Relaxed structures: Hg2STe

In Hg2STe, every Hg atom was replaced by Mg or Zn. Each began in the structure of Hg2STe, and the atoms and the lattice relaxed within its symmetry.

Hg2STe (R3m), relaxed in r2SCAN (our DFT code):
{"group": "R3m", "cell": {"a": 4.42, "c": 43.402}, "sites": [["Hg", "3a", 0, 0, 0.2418], ["Hg", "3a", 0, 0, 0.5003], ["Hg", "3a", 0, 0, 0.7577], ["Hg", "3a", 0, 0, 0.9992], ["S", "3a", 0, 0, 0.1832], ["S", "3a", 0, 0, 0.4409], ["Te", "3a", 0, 0, 0.6922], ["Te", "3a", 0, 0, 0.9347]]}

Hg2STe (R3m), relaxed in PBEsol (our DFT code):
{"group": "R3m", "cell": {"a": 4.375, "c": 43.07}, "sites": [["Hg", "3a", 0, 0, 0.2417], ["Hg", "3a", 0, 0, 0.5002], ["Hg", "3a", 0, 0, 0.7578], ["Hg", "3a", 0, 0, 0.9992], ["S", "3a", 0, 0, 0.1831], ["S", "3a", 0, 0, 0.4409], ["Te", "3a", 0, 0, 0.6923], ["Te", "3a", 0, 0, 0.9348]]}

Hg2STe (R3m), relaxed in r2SCAN+D3(BJ) (our DFT code):
{"group": "R3m", "cell": {"a": 4.393, "c": 43.165}, "sites": [["Hg", "3a", 0, 0, 0.2416], ["Hg", "3a", 0, 0, 0.5003], ["Hg", "3a", 0, 0, 0.7579], ["Hg", "3a", 0, 0, 0.9992], ["S", "3a", 0, 0, 0.183], ["S", "3a", 0, 0, 0.4409], ["Te", "3a", 0, 0, 0.6924], ["Te", "3a", 0, 0, 0.9347]]}

Hg2STe (R3m), relaxed in LDA (SIESTA):
{"group": "R3m", "cell": {"a": 4.35, "c": 42.522}, "sites": [["Hg", "3a", 0, 0, 0.2411], ["Hg", "3a", 0, 0, 0.5006], ["Hg", "3a", 0, 0, 0.7589], ["Hg", "3a", 0, 0, 0.9995], ["S", "3a", 0, 0, 0.1822], ["S", "3a", 0, 0, 0.4406], ["Te", "3a", 0, 0, 0.6926], ["Te", "3a", 0, 0, 0.9345]]}

Mg2STe (R3m), relaxed in r2SCAN+D3(BJ) (our DFT code):
{"group": "R3m", "cell": {"a": 4.249, "c": 42.044}, "sites": [["Mg", "3a", 0, 0, 0.24], ["Mg", "3a", 0, 0, 0.4997], ["Mg", "3a", 0, 0, 0.7593], ["Mg", "3a", 0, 0, 0.9997], ["S", "3a", 0, 0, 0.1821], ["S", "3a", 0, 0, 0.4418], ["Te", "3a", 0, 0, 0.6934], ["Te", "3a", 0, 0, 0.9339]]}

Zn2STe (R3m), relaxed in r2SCAN+D3(BJ) (our DFT code):
{"group": "R3m", "cell": {"a": 4.053, "c": 39.678}, "sites": [["S", "3a", 0, 0, 0.183], ["S", "3a", 0, 0, 0.4414], ["Te", "3a", 0, 0, 0.6922], ["Te", "3a", 0, 0, 0.9341], ["Zn", "3a", 0, 0, 0.2412], ["Zn", "3a", 0, 0, 0.5001], ["Zn", "3a", 0, 0, 0.7584], ["Zn", "3a", 0, 0, 0.9996]]}

Zn2STe (R3m), relaxed in LDA (SIESTA):
{"group": "R3m", "cell": {"a": 4.03, "c": 39.608}, "sites": [["S", "3a", 0, 0, 0.1824], ["S", "3a", 0, 0, 0.4415], ["Te", "3a", 0, 0, 0.6928], ["Te", "3a", 0, 0, 0.934], ["Zn", "3a", 0, 0, 0.2404], ["Zn", "3a", 0, 0, 0.5001], ["Zn", "3a", 0, 0, 0.7591], ["Zn", "3a", 0, 0, 0.9995]]}
